Relaxed structures: CdZn5SSe5

One point defect at a time was put into CdZn5SSe5: Zn vacancy (site 2 of 5); Zn vacancy (site 4 of 5); Zn vacancy (site 5 of 5). The perfect cell has 36 atoms. Its lattice was held, and the atoms relaxed.

CdZn5SSe5 (Cm), relaxed in r2SCAN (our DFT code):
{"group": "Cm", "cell": {"a": 14.96, "b": 4.012, "c": 9.606, "beta": 105.66}, "sites": [["Cd", "2a", 0.1145, 0.5, 0.7225], ["S", "2a", 0.3492, 0, 0.3176], ["Se", "2a", 0.0015, 0, 0.6427], ["Se", "2a", 0.0679, 0, 0.2672], ["Se", "2a", 0.1851, 0.5, 0.0049], ["Se", "2a", 0.2428, 0.5, 0.5842], ["Se", "2a", 0.4014, 0, 0.9338], ["Zn", "2a", 0.0541, 0.5, 0.1149], ["Zn", "2a", 0.2279, 0, 0.4323], ["Zn", "2a", 0.2821, 0, 0.0686], ["Zn", "2a", 0.3869, 0.5, 0.7803], ["Zn", "2a", 0.4369, 0.5, 0.3809]]}

CdZn5SSe5 (Cm), relaxed in SG4 (VASP):
{"group": "Cm", "cell": {"a": 14.861, "b": 3.991, "c": 9.55, "beta": 105.62}, "sites": [["Cd", "2a", 0.1147, 0.5, 0.7224], ["S", "2a", 0.3495, 0, 0.3179], ["Se", "2a", 0.0014, 0, 0.6429], ["Se", "2a", 0.0678, 0, 0.2673], ["Se", "2a", 0.1851, 0.5, 0.0047], ["Se", "2a", 0.243, 0.5, 0.5837], ["Se", "2a", 0.4013, 0, 0.934], ["Zn", "2a", 0.054, 0.5, 0.1148], ["Zn", "2a", 0.2279, 0, 0.4316], ["Zn", "2a", 0.2821, 0, 0.0691], ["Zn", "2a", 0.3866, 0.5, 0.7808], ["Zn", "2a", 0.4366, 0.5, 0.3808]]}

CdZn5SSe5 (Cm), relaxed in r2SCAN+D3(BJ)-ATM (our DFT code):
{"group": "Cm", "cell": {"a": 14.902, "b": 3.995, "c": 9.569, "beta": 105.69}, "sites": [["Cd", "2a", 0.1148, 0.5, 0.7227], ["S", "2a", 0.3493, 0, 0.3177], ["Se", "2a", 0.0015, 0, 0.6428], ["Se", "2a", 0.0678, 0, 0.2673], ["Se", "2a", 0.185, 0.5, 0.0051], ["Se", "2a", 0.2429, 0.5, 0.584], ["Se", "2a", 0.4013, 0, 0.9337], ["Zn", "2a", 0.054, 0.5, 0.1149], ["Zn", "2a", 0.2278, 0, 0.432], ["Zn", "2a", 0.2821, 0, 0.0686], ["Zn", "2a", 0.3869, 0.5, 0.7803], ["Zn", "2a", 0.4369, 0.5, 0.3809]]}

A neutral Zn vacancy (site 2 of 5) in CdZn5SSe5 (Cm), 36-atom cell, spin-polarized, relaxed in r2SCAN (our DFT code):
35
Lattice="7.48 -6.0181 0.0047 7.48 6.0181 0.0047 -2.5984 0 9.2481" pbc="T T T"
Se 2.767 -2.006 0.047
Se 10.235 -0.022 0.048
Se 2.755 2.028 0.044
Zn 11.56 -2.006 0.715
Zn 4.028 0.02 0.651
Zn 11.508 1.986 0.656
Zn 7.998 -3.981 1.103
Zn 7.998 -0.031 1.103
Zn 8 4.012 1.075
Se 7.737 -2.006 2.486
Se 0.344 0.006 2.472
Se 7.824 2 2.477
S 4.389 -4.037 2.951
S 4.389 0.025 2.951
S 4.422 4.012 2.956
Zn 5.521 -2.006 3.485
Zn 13.02 -0.067 3.503
Zn 5.54 2.073 3.498
Zn 2.288 0.064 4.033
Zn 9.768 1.942 4.038
Se 2.103 -2.006 5.408
Se 9.595 -0.079 5.378
Se 2.115 2.085 5.373
Se 5.814 -2.006 5.946
Se -1.641 0.021 5.941
Se 5.839 1.985 5.946
Cd 7.366 -3.998 6.67
Cd 7.366 -0.014 6.67
Cd 7.297 4.012 6.689
Zn 3.745 -2.006 7.227
Zn 11.205 -0.003 7.182
Zn 3.725 2.009 7.178
Se 3.574 -4.019 8.643
Se 3.574 0.007 8.643
Se 3.599 4.012 8.627

A neutral Zn vacancy (site 2 of 5) in CdZn5SSe5 (Cm), 36-atom cell, spin-polarized, relaxed in PBEsol (our DFT code) (doubtful):
35
Lattice="7.4299 -5.9806 0.0036 7.4299 5.9806 0.0036 -2.5823 0 9.1896" pbc="T T T"
Se 2.746 -1.994 0.035
Se 10.16 -0.026 0.042
Se 2.73 2.019 0.038
Zn 3.994 0.022 0.65
Zn 11.49 -1.994 0.712
Zn 11.424 1.972 0.654
Zn 7.937 -3.939 1.102
Zn 7.937 -0.048 1.102
Zn 7.95 3.987 1.066
Se 7.731 -1.994 2.52
Se 0.342 0.011 2.458
Se 7.772 1.983 2.462
S 4.362 -4.011 2.937
S 4.362 0.024 2.937
S 4.355 3.987 2.955
Zn 5.5 -1.994 3.456
Zn 12.931 -0.07 3.467
Zn 5.501 2.063 3.463
Zn 2.272 0.077 4.018
Zn 9.702 1.917 4.022
Se 9.539 -0.141 5.308
Se 2.109 2.135 5.304
Se 2.083 -1.994 5.375
Se 5.797 -5.946 5.906
Se 5.777 -1.994 5.915
Se 5.797 1.959 5.906
Cd 7.344 -3.97 6.617
Cd 7.344 -0.017 6.617
Cd 7.233 3.987 6.635
Zn 11.115 0.001 7.133
Zn 3.685 1.992 7.13
Zn 3.712 -1.994 7.188
Se 3.543 -3.996 8.592
Se 3.543 0.008 8.592
Se 3.57 3.987 8.571

A neutral Zn vacancy (site 2 of 5) in CdZn5SSe5 (Cm), 36-atom cell, spin-polarized, relaxed in r2SCAN+D3(BJ)-ATM (our DFT code):
35
Lattice="7.4508 -5.9923 0.0027 7.4508 5.9923 0.0027 -2.5907 0 9.2114" pbc="T T T"
Se 2.755 -1.997 0.047
Se 10.193 -0.022 0.043
Se 2.742 2.02 0.04
Zn 4.013 0.021 0.647
Zn 11.464 1.977 0.65
Zn 11.514 -1.997 0.713
Zn 7.966 -3.96 1.1
Zn 7.966 -0.035 1.1
Zn 7.969 3.995 1.069
Se 7.728 -1.997 2.494
Se 0.339 0.006 2.464
Se 7.79 1.991 2.467
S 4.373 -4.018 2.939
S 4.373 0.023 2.939
S 4.384 3.995 2.954
Zn 5.506 -1.997 3.469
Zn 12.965 -0.068 3.484
Zn 5.514 2.065 3.482
Zn 2.278 0.068 4.017
Zn 9.729 1.929 4.02
Se 9.561 -0.103 5.336
Se 2.11 2.1 5.334
Se 2.092 -1.997 5.383
Se 5.814 -5.967 5.922
Se 5.786 -1.997 5.922
Se 5.814 1.972 5.922
Cd 7.346 -3.977 6.635
Cd 7.346 -0.018 6.635
Cd 7.267 3.995 6.659
Zn 11.155 -0.004 7.148
Zn 3.704 2.001 7.146
Zn 3.724 -1.997 7.199
Se 3.557 -4.003 8.608
Se 3.557 0.008 8.608
Se 3.58 3.995 8.594

A neutral Zn vacancy (site 4 of 5) in CdZn5SSe5 (Cm), 36-atom cell, relaxed in r2SCAN (our DFT code):
35
Lattice="7.48 -6.0181 0.0047 7.48 6.0181 0.0047 -2.5984 0 9.2481" pbc="T T T"
Se 2.769 -2.025 0.057
Se 2.769 2.025 0.057
Se 10.123 0 0.16
Zn 11.515 -1.92 0.618
Zn 4.075 0 0.607
Zn 11.515 1.92 0.618
Zn 7.999 -3.964 1.089
Zn 7.999 3.964 1.089
Se 7.805 -1.96 2.438
Se 7.805 1.96 2.438
Se 0.321 0 2.46
S 4.397 -4.009 2.939
S 4.397 0 2.932
S 4.397 4.009 2.939
Zn 5.596 -2.005 3.496
Zn 13.009 0 3.521
Zn 5.596 2.005 3.496
Zn 9.735 -1.99 3.961
Zn 2.291 0 3.99
Zn 9.735 1.99 3.961
Se 2.102 -2.012 5.396
Se 9.575 0 5.414
Se 2.102 2.012 5.396
Se 5.834 -1.976 5.947
Se -1.637 0 5.94
Se 5.834 1.976 5.947
Cd 7.304 -3.992 6.709
Cd 7.304 3.992 6.709
Cd 7.344 0 6.827
Zn 3.757 -1.963 7.234
Zn 11.244 0 7.213
Zn 3.757 1.963 7.234
Se 3.594 -4.007 8.63
Se 3.594 4.007 8.63
Se 3.589 0 8.66

A neutral Zn vacancy (site 4 of 5) in CdZn5SSe5 (Cm), 36-atom cell, relaxed in PBEsol (our DFT code):
35
Lattice="7.4299 -5.9806 0.0036 7.4299 5.9806 0.0036 -2.5823 0 9.1896" pbc="T T T"
Se 2.751 -2.012 0.052
Se 2.751 2.012 0.052
Se 10.012 0 0.174
Zn 11.43 -1.902 0.61
Zn 4.059 0 0.599
Zn 11.43 1.902 0.61
Zn 7.945 -3.935 1.087
Zn 7.945 3.935 1.087
Se 7.757 -1.906 2.39
Se 0.318 0 2.446
Se 7.757 1.906 2.39
S 4.366 -3.982 2.919
S 4.368 0 2.914
S 4.366 3.982 2.919
Zn 5.567 -1.991 3.464
Zn 12.917 0 3.494
Zn 5.567 1.991 3.464
Zn 9.662 -1.981 3.93
Zn 9.662 1.981 3.93
Zn 2.275 0 3.967
Se 2.087 -2 5.365
Se 9.508 0 5.379
Se 2.087 2 5.365
Se 5.796 -1.958 5.906
Se -1.625 0 5.904
Se 5.796 1.958 5.906
Cd 7.252 -3.963 6.664
Cd 7.252 3.963 6.664
Cd 7.301 0 6.792
Zn 3.729 -1.944 7.196
Zn 11.168 0 7.17
Zn 3.729 1.944 7.196
Se 3.565 -3.981 8.578
Se 3.607 0 8.641
Se 3.565 3.981 8.578

A neutral Zn vacancy (site 4 of 5) in CdZn5SSe5 (Cm), 36-atom cell, relaxed in SG4 (VASP):
35
Lattice="7.4305 -5.9859 0.0061 7.4305 5.9859 0.0061 -2.5793 0 9.195" pbc="T T T"
Se 2.753 -2.014 0.059
Se 2.753 2.014 0.059
Se 10 0 0.19
Zn 11.429 -1.899 0.615
Zn 4.062 0 0.601
Zn 11.429 1.899 0.615
Zn 7.944 -3.935 1.095
Zn 7.944 3.935 1.095
Se 7.76 -1.901 2.392
Se 0.318 0 2.447
Se 7.76 1.901 2.392
S 4.37 -3.986 2.923
S 4.374 0 2.916
S 4.37 3.986 2.923
Zn 5.568 -1.996 3.466
Zn 12.918 0 3.499
Zn 5.568 1.996 3.466
Zn 9.666 -1.982 3.934
Zn 9.666 1.982 3.934
Zn 2.282 0 3.962
Se 2.09 -2.001 5.362
Se 9.515 0 5.384
Se 2.09 2.001 5.362
Se 5.795 -1.956 5.91
Se -1.624 0 5.905
Se 5.795 1.956 5.91
Cd 7.255 -3.963 6.674
Cd 7.255 3.963 6.674
Cd 7.309 0 6.806
Zn 3.726 -1.946 7.2
Zn 11.172 0 7.181
Zn 3.726 1.946 7.2
Se 3.567 -3.985 8.586
Se 3.613 0 8.647
Se 3.567 3.985 8.586

A neutral Zn vacancy (site 4 of 5) in CdZn5SSe5 (Cm), 36-atom cell, relaxed in r2SCAN+D3(BJ)-ATM (our DFT code):
35
Lattice="7.4508 -5.9923 0.0027 7.4508 5.9923 0.0027 -2.5907 0 9.2114" pbc="T T T"
Se 2.758 -2.015 0.059
Se 2.758 2.015 0.059
Se 10.062 0 0.169
Zn 11.465 -1.909 0.611
Zn 4.068 0 0.602
Zn 11.465 1.909 0.611
Zn 7.965 -3.944 1.084
Zn 7.965 3.944 1.084
Se 7.774 -1.933 2.413
Se 7.774 1.933 2.413
Se 0.317 0 2.45
S 4.38 -3.99 2.926
S 4.377 0 2.921
S 4.38 3.99 2.926
Zn 5.576 -1.994 3.476
Zn 12.956 0 3.502
Zn 5.576 1.994 3.476
Zn 9.692 -1.982 3.938
Zn 9.692 1.982 3.938
Zn 2.279 0 3.973
Se 2.094 -2.004 5.373
Se 9.535 0 5.389
Se 2.094 2.004 5.373
Se 5.81 -1.966 5.919
Se -1.632 0 5.916
Se 5.81 1.966 5.919
Cd 7.276 -3.973 6.681
Cd 7.276 3.973 6.681
Cd 7.318 0 6.805
Zn 3.742 -1.951 7.207
Zn 11.199 0 7.181
Zn 3.742 1.951 7.207
Se 3.574 -3.99 8.595
Se 3.596 0 8.642
Se 3.574 3.99 8.595

A neutral Zn vacancy (site 4 of 5) in CdZn5SSe5 (Cm), 36-atom cell, relaxed in HSE06 (our DFT code):
35
Lattice="7.514 -6.0577 0.0103 7.514 6.0577 0.0103 -2.6032 0 9.2963" pbc="T T T"
Se 2.783 -2.036 0.041
Se 2.783 2.036 0.041
Se 10.182 0 0.144
Zn 11.56 -1.94 0.634
Zn 4.087 0 0.614
Zn 11.56 1.94 0.634
Zn 8.039 -3.997 1.093
Zn 8.039 3.997 1.093
Se 7.85 -1.987 2.459
Se 0.33 0 2.474
Se 7.85 1.987 2.459
S 4.421 -4.036 2.961
S 4.42 0 2.953
S 4.421 4.036 2.961
Zn 5.621 -2.018 3.524
Zn 5.621 2.018 3.524
Zn 13.075 0 3.555
Zn 9.783 -2.003 4
Zn 2.302 0 4.019
Zn 9.783 2.003 4
Se 2.11 -2.022 5.434
Se 2.11 2.022 5.434
Se 9.618 0 5.461
Se 5.874 -1.996 5.988
Se -1.632 0 5.975
Se 5.874 1.996 5.988
Cd 7.335 -4.022 6.741
Cd 7.335 4.022 6.741
Cd 7.363 0 6.852
Zn 3.78 -1.977 7.281
Zn 11.299 0 7.265
Zn 3.78 1.977 7.281
Se 3.618 -4.036 8.68
Se 3.614 0 8.711
Se 3.618 4.036 8.68

A neutral Zn vacancy (site 5 of 5) in CdZn5SSe5 (Cm), 36-atom cell, spin-polarized, relaxed in r2SCAN (our DFT code):
35
Lattice="7.48 -6.0181 0.0047 7.48 6.0181 0.0047 -2.5984 0 9.2481" pbc="T T T"
Se 2.762 -2.006 0.039
Se 10.263 -0.049 0.099
Se 2.783 2.055 0.094
Zn 4.03 0.041 0.627
Zn 11.51 1.965 0.632
Zn 8.027 -4.027 1.046
Zn 8.027 0.015 1.046
Zn 7.942 4.012 0.991
Se 7.799 -2.006 2.469
Se 0.318 -0.014 2.461
Se 7.798 2.02 2.466
S 4.398 -4.012 2.939
S 4.398 0 2.939
S 4.369 4.012 2.942
Zn 5.554 -2.006 3.516
Zn 12.992 -0.045 3.485
Zn 5.512 2.051 3.48
Zn 9.79 -2.006 3.998
Zn 2.281 0.004 3.996
Zn 9.761 2.002 4.001
Se 2.109 -2.006 5.409
Se 9.586 0.002 5.421
Se 2.106 2.004 5.417
Se -1.636 0.024 5.925
Se 5.844 1.982 5.93
Se 5.847 -2.006 5.951
Cd 7.294 4.012 6.685
Cd 7.335 -4.002 6.776
Cd 7.335 -0.01 6.776
Zn 3.766 -2.006 7.22
Zn 11.26 -0.072 7.244
Zn 3.78 2.078 7.239
Se 3.584 -4.023 8.631
Se 3.584 0.011 8.631
Se 3.511 4.012 8.657

A neutral Zn vacancy (site 5 of 5) in CdZn5SSe5 (Cm), 36-atom cell, spin-polarized, relaxed in PBEsol (our DFT code) (doubtful):
35
Lattice="7.4299 -5.9806 0.0036 7.4299 5.9806 0.0036 -2.5823 0 9.1896" pbc="T T T"
Se 2.739 -1.994 0.031
Se 10.225 -0.109 0.109
Se 2.795 2.102 0.105
Zn 3.989 0.056 0.618
Zn 11.419 1.937 0.622
Zn 7.991 -4.003 1.027
Zn 7.991 0.016 1.027
Zn 7.886 3.987 0.971
Se 0.315 -0.013 2.441
Se 7.745 2.007 2.445
Se 7.749 -1.994 2.452
S 4.368 -3.991 2.919
S 4.368 0.004 2.919
S 4.336 3.987 2.867
Zn 5.515 -1.994 3.489
Zn 12.898 -0.057 3.462
Zn 5.468 2.051 3.458
Zn 9.745 -1.994 3.963
Zn 2.265 0.005 3.968
Zn 9.695 1.988 3.971
Se 2.094 -1.994 5.373
Se 9.517 -0.002 5.387
Se 2.087 1.995 5.383
Se 5.8 -5.955 5.897
Se 5.812 -1.994 5.914
Se 5.8 1.968 5.897
Cd 7.244 3.987 6.638
Cd 7.285 -3.982 6.752
Cd 7.285 -0.006 6.752
Zn 3.738 -1.994 7.178
Zn 11.18 -0.08 7.206
Zn 3.75 2.073 7.203
Se 3.558 -4.001 8.579
Se 3.558 0.014 8.579
Se 3.44 3.987 8.626

A neutral Zn vacancy (site 5 of 5) in CdZn5SSe5 (Cm), 36-atom cell, spin-polarized, relaxed in r2SCAN+D3(BJ)-ATM (our DFT code):
35
Lattice="7.4508 -5.9923 0.0027 7.4508 5.9923 0.0027 -2.5907 0 9.2114" pbc="T T T"
Se 2.748 -1.997 0.038
Se 10.238 -0.073 0.108
Se 2.787 2.07 0.105
Zn 4.013 0.045 0.62
Zn 11.464 1.952 0.623
Zn 8.002 -4.007 1.037
Zn 8.002 0.013 1.037
Zn 7.906 3.995 0.982
Se 7.765 -1.997 2.457
Se 0.316 -0.013 2.45
Se 7.767 2.01 2.453
S 4.38 -3.994 2.925
S 4.38 -0.001 2.925
S 4.349 3.995 2.91
Zn 5.53 -1.997 3.501
Zn 12.94 -0.045 3.463
Zn 5.489 2.042 3.46
Zn 9.749 -1.997 3.972
Zn 2.271 0.004 3.978
Zn 9.722 1.993 3.98
Se 2.101 -1.997 5.385
Se 9.546 0.001 5.395
Se 2.096 1.996 5.393
Se 5.816 -5.967 5.903
Se 5.823 -1.997 5.926
Se 5.816 1.972 5.903
Cd 7.265 3.995 6.655
Cd 7.307 -3.986 6.757
Cd 7.307 -0.009 6.757
Zn 3.75 -1.997 7.19
Zn 11.211 -0.074 7.214
Zn 3.76 2.072 7.211
Se 3.569 -4.006 8.595
Se 3.569 0.011 8.595
Se 3.474 3.995 8.632
